Relaxed structures: Hf2CoNi2Si4

In Hf2CoNi2Si4, every Ni atom was replaced by Ru, Pd or Pt. Each began in the structure of Hf2CoNi2Si4, and the atoms and the lattice relaxed within its symmetry.

Hf2CoNi2Si4 (Imm2), unstable to distortion according to a learned potential, relaxed in MS2 (GPAW):
{"group": "Imm2", "cell": {"a": 3.844, "b": 6.437, "c": 11.053}, "sites": [["Co", "2a", 0, 0, 0.6765], ["Hf", "4d", 0, 0.2523, 0.4944], ["Ni", "2a", 0, 0, 0.063], ["Ni", "2a", 0, 0, 0.2913], ["Si", "4d", 0, 0.2906, 0.8156], ["Si", "4d", 0, 0.305, 0.1747]]}

Hf2CoNi2Si4 (Imm2), unstable to distortion according to a learned potential, relaxed in PBEsol (SIESTA):
{"group": "Imm2", "cell": {"a": 3.865, "b": 6.405, "c": 10.919}, "sites": [["Co", "2a", 0, 0, 0.678], ["Hf", "4d", 0, 0.2529, 0.4944], ["Ni", "2a", 0, 0, 0.0606], ["Ni", "2a", 0, 0, 0.2913], ["Si", "4d", 0, 0.2917, 0.8159], ["Si", "4d", 0, 0.3054, 0.1747]]}

Hf2CoRu2Si4 (Imm2), relaxed in PBEsol (SIESTA):
{"group": "Imm2", "cell": {"a": 4.186, "b": 6.515, "c": 10.175}, "sites": [["Co", "2b", 0, 0.5, 0.3035], ["Hf", "4d", 0, 0.2474, 0.496], ["Ru", "2b", 0, 0.5, 0.0019], ["Ru", "2b", 0, 0.5, 0.7005], ["Si", "4d", 0, 0.1881, 0.8216], ["Si", "4d", 0, 0.2054, 0.1794]]}

Hf2CoPd2Si4 (Imm2), unstable to distortion according to a learned potential, relaxed in PBEsol (SIESTA):
{"group": "Imm2", "cell": {"a": 3.845, "b": 6.699, "c": 11.518}, "sites": [["Co", "2a", 0, 0, 0.6721], ["Hf", "4d", 0, 0.2364, 0.4954], ["Pd", "2a", 0, 0, 0.0526], ["Pd", "2a", 0, 0, 0.2916], ["Si", "4d", 0, 0.2384, 0.8226], ["Si", "4d", 0, 0.3109, 0.1739]]}

Hf2CoPt2Si4 (Imm2), unstable to distortion according to a learned potential, relaxed in MS2 (GPAW):
{"group": "Imm2", "cell": {"a": 3.831, "b": 6.662, "c": 11.787}, "sites": [["Co", "2a", 0, 0, 0.673], ["Hf", "4d", 0, 0.2393, 0.4955], ["Pt", "2a", 0, 0, 0.0592], ["Pt", "2a", 0, 0, 0.2957], ["Si", "4d", 0, 0.249, 0.8184], ["Si", "4d", 0, 0.3092, 0.172]]}

Hf2CoPt2Si4 (Imm2), unstable to distortion according to a learned potential, relaxed in PBEsol (SIESTA):
{"group": "Imm2", "cell": {"a": 3.864, "b": 6.628, "c": 11.694}, "sites": [["Co", "2a", 0, 0, 0.6727], ["Hf", "4d", 0, 0.2396, 0.496], ["Pt", "2a", 0, 0, 0.0564], ["Pt", "2a", 0, 0, 0.2965], ["Si", "4d", 0, 0.2482, 0.8192], ["Si", "4d", 0, 0.3106, 0.1721]]}

Hf2CoPt2Si4 (Imm2), held on the lattice of Hf2CoNi2Si4, relaxed in PBE (VASP):
{"group": "Imm2", "cell": {"a": 3.867, "b": 6.504, "c": 11.147}, "sites": [["Co", "2a", 0, 0, 0.6743], ["Hf", "4d", 0, 0.2415, 0.4958], ["Pt", "2a", 0, 0, 0.0511], ["Pt", "2a", 0, 0, 0.295], ["Si", "4d", 0, 0.2506, 0.82], ["Si", "4d", 0, 0.314, 0.174]]}

Hf2CoPt2Si4 (Imm2), held on the lattice of Hf2CoNi2Si4, relaxed in PBEsol (SIESTA):
{"group": "Imm2", "cell": {"a": 3.866, "b": 6.406, "c": 10.91}, "sites": [["Co", "2a", 0, 0, 0.6749], ["Hf", "4d", 0, 0.2416, 0.4964], ["Pt", "2a", 0, 0, 0.0468], ["Pt", "2a", 0, 0, 0.2939], ["Si", "4d", 0, 0.2508, 0.8219], ["Si", "4d", 0, 0.3151, 0.1739]]}
